Relaxed structures: MnCo2Pd

In MnCo2Pd, every Mn atom was replaced by Ti, Fe or Cu. Each began in the structure of MnCo2Pd, and the atoms and the lattice relaxed within its symmetry.

TiCo2Pd (P4mm), held on the lattice of MnCo2Pd, spin-polarized, relaxed in PBE (VASP):
{"group": "P4mm", "cell": {"a": 2.746, "c": 6.821}, "sites": [["Co", "1a", 0, 0, 0.973], ["Co", "1b", 0.5, 0.5, 0.7684], ["Pd", "1b", 0.5, 0.5, 0.2371], ["Ti", "1a", 0, 0, 0.5215]]}
